Relaxed structures: MnPtAgPb

The Pt and Ag atoms of MnPtAgPb were arranged in different patterns on the sites that they share. All patterns used one cell of 16 atoms with 8 of these sites, and the atoms and the lattice relaxed.

MnPtAgPb (P4/nmm), spin-polarized, relaxed in PBEsol (VASP):
{"group": "P4/nmm", "origin": 2, "cell": {"a": 4.917, "c": 5.931}, "sites": [["Ag", "2a", 0.25, 0.75, 0], ["Mn", "2c", 0.25, 0.25, 0.7198], ["Pb", "2c", 0.25, 0.25, 0.248], ["Pt", "2b", 0.25, 0.75, 0.5]]}
